Relaxed structures: Sr2MgAg

In Sr2MgAg, every Ag atom was replaced by Li, Cu or Zn. Each began in the structure of Sr2MgAg, and the atoms and the lattice relaxed within its symmetry.

Sr2MgAg (P4mm), relaxed in PBEsol (our DFT code):
{"group": "P4mm", "cell": {"a": 3.78, "c": 8.993}, "sites": [["Ag", "1b", 0.5, 0.5, 0.7627], ["Mg", "1a", 0, 0, 0.6327], ["Sr", "1a", 0, 0, 0.9978], ["Sr", "1b", 0.5, 0.5, 0.3719]]}

Sr2MgAg (P4mm), relaxed in rVV10 (VASP):
{"group": "P4mm", "cell": {"a": 3.843, "c": 9.007}, "sites": [["Ag", "1b", 0.5, 0.5, 0.7633], ["Mg", "1a", 0, 0, 0.6296], ["Sr", "1a", 0, 0, 0.0017], ["Sr", "1b", 0.5, 0.5, 0.3705]]}

Sr2MgAg (P4mm), relaxed in OFR2 (VASP):
{"group": "P4mm", "cell": {"a": 3.79, "c": 9.089}, "sites": [["Ag", "1b", 0.5, 0.5, 0.7615], ["Mg", "1a", 0, 0, 0.6335], ["Sr", "1a", 0, 0, 0.9965], ["Sr", "1b", 0.5, 0.5, 0.3737]]}

Sr2MgAg (P4mm), relaxed in r2SCAN+SOC (our DFT code):
{"group": "P4mm", "cell": {"a": 3.82, "c": 9.223}, "sites": [["Ag", "1b", 0.5, 0.5, 0.7607], ["Mg", "1a", 0, 0, 0.6348], ["Sr", "1a", 0, 0, 0.9953], ["Sr", "1b", 0.5, 0.5, 0.3743]]}

Sr2MgAg (P4mm), relaxed in HSE06 (our DFT code):
{"group": "P4mm", "cell": {"a": 3.878, "c": 9.13}, "sites": [["Ag", "1b", 0.5, 0.5, 0.7619], ["Mg", "1a", 0, 0, 0.6314], ["Sr", "1a", 0, 0, 0.9998], ["Sr", "1b", 0.5, 0.5, 0.372]]}

Sr2MgLi (P4mm), relaxed in PBEsol (our DFT code):
{"group": "P4mm", "cell": {"a": 3.99, "c": 8.906}, "sites": [["Li", "1b", 0.5, 0.5, 0.7604], ["Mg", "1a", 0, 0, 0.6187], ["Sr", "1a", 0, 0, 0.0172], ["Sr", "1b", 0.5, 0.5, 0.3689]]}

Sr2MgLi (P4mm), relaxed in rVV10 (VASP):
{"group": "P4mm", "cell": {"a": 3.999, "c": 8.934}, "sites": [["Li", "1b", 0.5, 0.5, 0.7601], ["Mg", "1a", 0, 0, 0.6198], ["Sr", "1a", 0, 0, 0.0167], ["Sr", "1b", 0.5, 0.5, 0.3685]]}

Sr2MgLi (P4mm), relaxed in r2SCAN+SOC (our DFT code):
{"group": "P4mm", "cell": {"a": 4.055, "c": 9.103}, "sites": [["Li", "1b", 0.5, 0.5, 0.7577], ["Mg", "1a", 0, 0, 0.6201], ["Sr", "1a", 0, 0, 0.0151], ["Sr", "1b", 0.5, 0.5, 0.3721]]}

Sr2MgLi (P4mm), relaxed in HSE06 (our DFT code):
{"group": "P4mm", "cell": {"a": 4.033, "c": 9.252}, "sites": [["Li", "1b", 0.5, 0.5, 0.7592], ["Mg", "1a", 0, 0, 0.6201], ["Sr", "1a", 0, 0, 0.016], ["Sr", "1b", 0.5, 0.5, 0.3699]]}

Sr2MgCu (P4mm), relaxed in PBEsol (our DFT code):
{"group": "P4mm", "cell": {"a": 3.678, "c": 8.953}, "sites": [["Cu", "1b", 0.5, 0.5, 0.7627], ["Mg", "1a", 0, 0, 0.6383], ["Sr", "1a", 0, 0, 0.9914], ["Sr", "1b", 0.5, 0.5, 0.3728]]}

Sr2MgCu (P4mm), relaxed in rVV10 (VASP):
{"group": "P4mm", "cell": {"a": 3.74, "c": 8.969}, "sites": [["Cu", "1b", 0.5, 0.5, 0.7621], ["Mg", "1a", 0, 0, 0.6361], ["Sr", "1a", 0, 0, 0.995], ["Sr", "1b", 0.5, 0.5, 0.3719]]}

Sr2MgCu (P4mm), relaxed in OFR2 (VASP):
{"group": "P4mm", "cell": {"a": 3.689, "c": 9.031}, "sites": [["Cu", "1b", 0.5, 0.5, 0.7607], ["Mg", "1a", 0, 0, 0.6394], ["Sr", "1a", 0, 0, 0.9905], ["Sr", "1b", 0.5, 0.5, 0.3746]]}

Sr2MgCu (P4mm), relaxed in r2SCAN+SOC (our DFT code):
{"group": "P4mm", "cell": {"a": 3.719, "c": 9.157}, "sites": [["Cu", "1b", 0.5, 0.5, 0.7597], ["Mg", "1a", 0, 0, 0.6406], ["Sr", "1a", 0, 0, 0.9894], ["Sr", "1b", 0.5, 0.5, 0.3754]]}

Sr2MgCu (P4mm), relaxed in HSE06 (our DFT code):
{"group": "P4mm", "cell": {"a": 3.79, "c": 9.071}, "sites": [["Cu", "1b", 0.5, 0.5, 0.7597], ["Mg", "1a", 0, 0, 0.6369], ["Sr", "1a", 0, 0, 0.995], ["Sr", "1b", 0.5, 0.5, 0.3736]]}

Sr2MgZn (P4mm), relaxed in PBEsol (our DFT code):
{"group": "P4mm", "cell": {"a": 3.811, "c": 8.934}, "sites": [["Mg", "1a", 0, 0, 0.6269], ["Sr", "1a", 0, 0, 0.9973], ["Sr", "1b", 0.5, 0.5, 0.3703], ["Zn", "1b", 0.5, 0.5, 0.7706]]}

Sr2MgZn (P4mm), relaxed in rVV10 (VASP) (doubtful: it relaxed to a cell whose proportions differ from the given one's by over 8%):
{"group": "P4mm", "cell": {"a": 3.89, "c": 8.882}, "sites": [["Mg", "1a", 0, 0, 0.6227], ["Sr", "1a", 0, 0, 0.0011], ["Sr", "1b", 0.5, 0.5, 0.3693], ["Zn", "1b", 0.5, 0.5, 0.7721]]}

Sr2MgZn (P4mm), relaxed in r2SCAN+SOC (our DFT code):
{"group": "P4mm", "cell": {"a": 3.793, "c": 9.381}, "sites": [["Mg", "1a", 0, 0, 0.631], ["Sr", "1a", 0, 0, 0.9939], ["Sr", "1b", 0.5, 0.5, 0.3703], ["Zn", "1b", 0.5, 0.5, 0.7699]]}

Sr2MgZn (P4mm), relaxed in HSE06 (our DFT code):
{"group": "P4mm", "cell": {"a": 3.872, "c": 9.337}, "sites": [["Mg", "1a", 0, 0, 0.6294], ["Sr", "1a", 0, 0, 0.9933], ["Sr", "1b", 0.5, 0.5, 0.3743], ["Zn", "1b", 0.5, 0.5, 0.7682]]}

Sr2MgCu (P4mm), held on the lattice of Sr2MgAg, relaxed in r2SCAN (our DFT code):
{"group": "P4mm", "cell": {"a": 3.821, "c": 9.225}, "sites": [["Cu", "1b", 0.5, 0.5, 0.7573], ["Mg", "1a", 0, 0, 0.6401], ["Sr", "1a", 0, 0, 0.9881], ["Sr", "1b", 0.5, 0.5, 0.3796]]}

Sr2MgCu (P4mm), held on the lattice of Sr2MgAg, relaxed in PBEsol (our DFT code):
{"group": "P4mm", "cell": {"a": 3.78, "c": 8.993}, "sites": [["Cu", "1b", 0.5, 0.5, 0.7597], ["Mg", "1a", 0, 0, 0.6378], ["Sr", "1a", 0, 0, 0.9905], ["Sr", "1b", 0.5, 0.5, 0.3771]]}

Sr2MgCu (P4mm), held on the lattice of Sr2MgAg, relaxed in rVV10 (VASP):
{"group": "P4mm", "cell": {"a": 3.843, "c": 9.006}, "sites": [["Cu", "1b", 0.5, 0.5, 0.76], ["Mg", "1a", 0, 0, 0.6353], ["Sr", "1a", 0, 0, 0.9943], ["Sr", "1b", 0.5, 0.5, 0.3755]]}

Sr2MgCu (P4mm), held on the lattice of Sr2MgAg, relaxed in r2SCAN+SOC (our DFT code):
{"group": "P4mm", "cell": {"a": 3.82, "c": 9.224}, "sites": [["Cu", "1b", 0.5, 0.5, 0.7574], ["Mg", "1a", 0, 0, 0.6401], ["Sr", "1a", 0, 0, 0.9881], ["Sr", "1b", 0.5, 0.5, 0.3796]]}

Sr2MgCu (P4mm), held on the lattice of Sr2MgAg, relaxed in HSE06 (our DFT code):
{"group": "P4mm", "cell": {"a": 3.878, "c": 9.129}, "sites": [["Cu", "1b", 0.5, 0.5, 0.7588], ["Mg", "1a", 0, 0, 0.6358], ["Sr", "1a", 0, 0, 0.9943], ["Sr", "1b", 0.5, 0.5, 0.3762]]}
